Crystal record: HoNdMn7Co10 (R3m)

The starting structure is that of Nd2Fe4Co13 (R3m), with the Nd on one of its sites replaced by Ho, Fe replaced by Mn, and the Co on one of its sites replaced by Mn.

VASP relaxed the atoms and the lattice in PBE, with PBE PAW potentials (Mn_pv, Co, Nd_3, Ho_3), a 520 eV cutoff, Gaussian smearing of 0.1 eV and 4×4×4 k-points along the computed cell's own vectors. The spins are collinear and spin–orbit coupling is left out, so no moment has an orbital part. An atom's moment is the part within a sphere round it, so the atoms' moments needn't add up to the cell's. In a test, such moments on V to Ni lay typically 0.2 to 0.4 μB from measured ordered moments.

Computing times, on virtual CPUs of a shared Intel Xeon server
Method | k-points | Work | Runs | Total CPU time
PBE (VASP) | 4×4×4 | 1 cell of 19 atoms, relaxed | 4 | 1.9 h
A total includes any relaxation, mostly from another method's geometry, and further runs for band edges, spin states, other properties or references, whose cells and meshes can differ.

The 4f electrons of Nd are frozen in the core, as in Nd³⁺, so no computed moment includes theirs. By Hund's rules the free ion has 3.27 μB, from spin and orbit together, and a crystal's field can lower that. The 4f electrons of Ho are frozen in the core, as in Ho³⁺, so no computed moment includes theirs. By Hund's rules the free ion has 10 μB, from spin and orbit together, and a crystal's field can lower that. The PBE formation energy is against the pure elements, each relaxed by the same method, and has no fitted corrections. In a test on known compounds, such values lay typically 0.05 eV per atom from measured enthalpies, and over 0.18 in one case of ten. It doesn't show whether the crystal is stable against other compounds.

The crystal is trigonal, R3m (No. 160, hexagonal axes), with a = 8.406 Å, c = 12.078 Å. These and the sites are of the conventional cell, and the computed one has 19 atoms.

Element | Site | Position | Spin moment in PBE, without the 4f electrons of Nd and Ho (μB)
Mn | 9b | 0.3325, 0.1663, 0.1639 | 0.40
Mn | 3a | 0, 0, 0.9070 | 2.60
Mn | 9b | 0.5018, 0.0037, 0.1517 | 2.52
Co | 18c | 0.3828, 0.0499, 0.3329 | 1.07
Co | 9b | 0.1615, 0.3231, 0.1829 | 1.14
Co | 3a | 0, 0, 0.1001 | 0.97
Nd | 3a | 0, 0, 0.3442 | −0.10
Ho | 3a | 0, 0, 0.6556 | −0.26

Net spin moment of the 19-atom cell, without the 4f electrons of Nd and Ho: PBE gives 21.79 μB
Formation energy: PBE gives 0.015 eV/atom
Volume: PBE gives 12.97 Å³ per atom

In PBE the state given has parallel spins, and no gap or one of under 0.1 eV. Its spins started with sizes of 4 μB on Mn and 2.5 μB on Co. The crystal was relaxed from a start with parallel spins. No other order was tried, so the true one is left open. The relaxation kept the symmetry of the atoms and their starting spins. Any distortions of under 0.02 Å were then averaged out.